Orthorhombic V3CrW2 from first principles

This crystal was derived from V2W (I4/mmm) by replacing 25% of the V by Cr in an ordered pattern.

How was it computed?
Our DFT code relaxed the cell in r2SCAN, with our DFT code's soft PAW datasets, plane waves to 500 eV, Gaussian smearing of 0.1 eV. A copy was also relaxed with the hybrid HSE06 (our DFT code) and PBEsol (our DFT code).

Computing times, on virtual CPUs of a shared AMD EPYC server
Method | k-points | One run
r2SCAN (our DFT code) | 10×9×10 | 90 s on 1 CPU
PBEsol (our DFT code) | 10×9×10 | 52 s on 1 CPU
LAK (VASP) | 10×9×10 | not given
HSE06 (our DFT code) | 8×7×8 | 2.9 min on 4 CPUs
RPA@r2SCAN (VASP) | n/a | not given
One run is the wall time to compute the 6-atom cell from scratch, at fixed geometry with those k-points, plus any analysis of its bands, orbitals and charges, which differs between methods. The RPA's time for a cell covers about twenty starts of its program, on the primitive cell and several k-meshes, which count as one run.

The properties listed below are for a state with no moment on Cr. HSE06 tends to make a metal's bands too wide and its moments too large, so a GGA is often nearer to measurement. The density of states is a broadened average over interpolated bands, and can be 20% or more from the value at the Fermi level itself. A review of the runs doubts the formation energy from r2SCAN (our DFT code), LAK (VASP) and HSE06 (our DFT code), as the reference from which the result counts may be unsound.

Where are the atoms?
The crystal is orthorhombic (Amm2). Its primitive cell in POSCAR format:
V3CrW2
1.0
3.025 3.025 0
-3.0121 3.0121 0
-1.5125 -1.5125 4.5207
Cr V W
1 3 2
Direct
0.832 0.5 0.6639
0.3312 0 0.6623
0.6703 0 0.3405
0.1715 0.5 0.343
0.9976 0 0.9951
0.4976 0.5 0.9951

What is known of its stability?
At 0 K, r2SCAN finds no imaginary vibration at the zone centre, though HSE06 finds it unstable against strain. Its r2SCAN energy of mixing from V2W and Cr2W in the I4/mmm structure is −31 meV/atom. The RPA's numerical error is about 5 meV per atom in a crystal with a clear gap and 15 in one without, or at times three times that, so it doesn't resolve smaller differences. Its formation energies count from magnetic elements whose own energies can be 0.1 to 0.2 eV per atom off. Between two structures, the frozen 4f shell of W can add up to 5 meV per atom for each 1% by which their volumes differ. In RPA@r2SCAN (VASP), at the r2SCAN geometry, this crystal's formation energy from the elements is −0.050 eV/atom, and its energy of mixing from V2W and Cr2W in the I4/mmm structure is −61.7 meV/atom.

What does the calculation predict?
Property | r2SCAN | HSE06 | PBEsol
Formation energy (eV/atom) | −0.012 | 0.107 | −0.059
Volume per atom (Å³) | 13.73 | 13.56 | 13.48
Bulk modulus (GPa) | n/a | n/a | 250
Density of states within 0.4 eV of E_F (states/eV per atom) | 0.92 | 0.73 | 0.91
Shear modulus (GPa) | n/a | n/a | 68
Debye temperature from elasticity (K) | n/a | n/a | 338

It has no band gap in r2SCAN, and the states at the Fermi level are mainly V d and W d. It has none in HSE06 either. The machine-learned potential SevenNet-0 disagrees on the formation energy, giving −0.187 eV/atom.